Relaxed structures: LiLaIn6

In LiLaIn6, a fraction x of the In atoms was replaced by Ga. Every composition used one cell of 16 atoms with 12 of these sites, and the atoms and the lattice relaxed.

LiLaIn3Ga3 (P-4m2), relaxed in PBEsol:
{"group": "P-4m2", "cell": {"a": 4.379, "c": 8.957}, "sites": [["Ga", "1c", 0.5, 0.5, 0.5], ["Ga", "2g", 0, 0.5, 0.24], ["In", "1b", 0.5, 0.5, 0], ["In", "2g", 0, 0.5, 0.7691], ["La", "1d", 0, 0, 0.5], ["Li", "1a", 0, 0, 0]]}

LiLaInGa5 (P4/mmm), relaxed in PBEsol:
{"group": "P4/mmm", "cell": {"a": 4.322, "c": 8.42}, "sites": [["Ga", "1d", 0.5, 0.5, 0.5], ["Ga", "4i", 0, 0.5, 0.2332], ["In", "1c", 0.5, 0.5, 0], ["La", "1b", 0, 0, 0.5], ["Li", "1a", 0, 0, 0]]}

LiLaGa6 (P4/mmm), relaxed in PBEsol:
{"group": "P4/mmm", "cell": {"a": 4.292, "c": 8.058}, "sites": [["Ga", "1c", 0.5, 0.5, 0], ["Ga", "1d", 0.5, 0.5, 0.5], ["Ga", "4i", 0, 0.5, 0.2181], ["La", "1b", 0, 0, 0.5], ["Li", "1a", 0, 0, 0]]}
